Trigonal PtAl7 from first principles

This crystal was built from CuAl7 (R-3m; itself made from Al by substitution) by replacing Cu by Pt.

How was it computed?
We optimised the atoms and lattice with plane-wave PBE in VASP, keeping the symmetry. For comparison we relaxed it with the machine-learned potential PET-OMat-S.

Computing times, on virtual CPUs of a shared server
Method | k-points | One run
PBE (VASP) | 13×13×13 | 4.4 min on 1 CPU
revTPSS (VASP) | 13×13×13 | 31 min on 8 CPUs
PET-OMat-S | n/a | under 1 s on 1 CPU
One run is the wall time to compute the 8-atom cell from scratch, at fixed geometry with those k-points, plus any analysis of its bands, orbitals and charges, which differs between methods.

The density of states is a broadened average over interpolated bands, and can be 20% or more from the value at the Fermi level itself.

What does the calculation predict?
Property | Method and value
Formation energy (eV/atom) | PBE gives −0.201, PET-OMat-S gives −0.193
Volume per atom (Å³) | PBE gives 16.26, PET-OMat-S gives 16.19
Bulk modulus (GPa) | PET-OMat-S gives 84
Density of states at E_F (states/eV per atom) | PBE gives 0.37

It has no band gap in PBE, and the states at the Fermi level are mainly Al p and Al s.

What is known of its stability?
At 0 K, PET-OMat-S finds no imaginary vibration in a supercell of 32 atoms.

Where are the atoms?
data_PtAl7
_symmetry_space_group_name_H-M 'R-3m'
_symmetry_Int_Tables_number 166
_cell_length_a 2.924
_cell_length_b 2.924
_cell_length_c 52.72
_cell_angle_alpha 90
_cell_angle_beta 90
_cell_angle_gamma 120
loop_
_atom_site_label
_atom_site_fract_x
_atom_site_fract_y
_atom_site_fract_z
Al1 0 0 0.3715
Al2 0 0 0.2526
Al3 0 0 0.1234
Al4 0 0 0.5
Pt1 0 0 0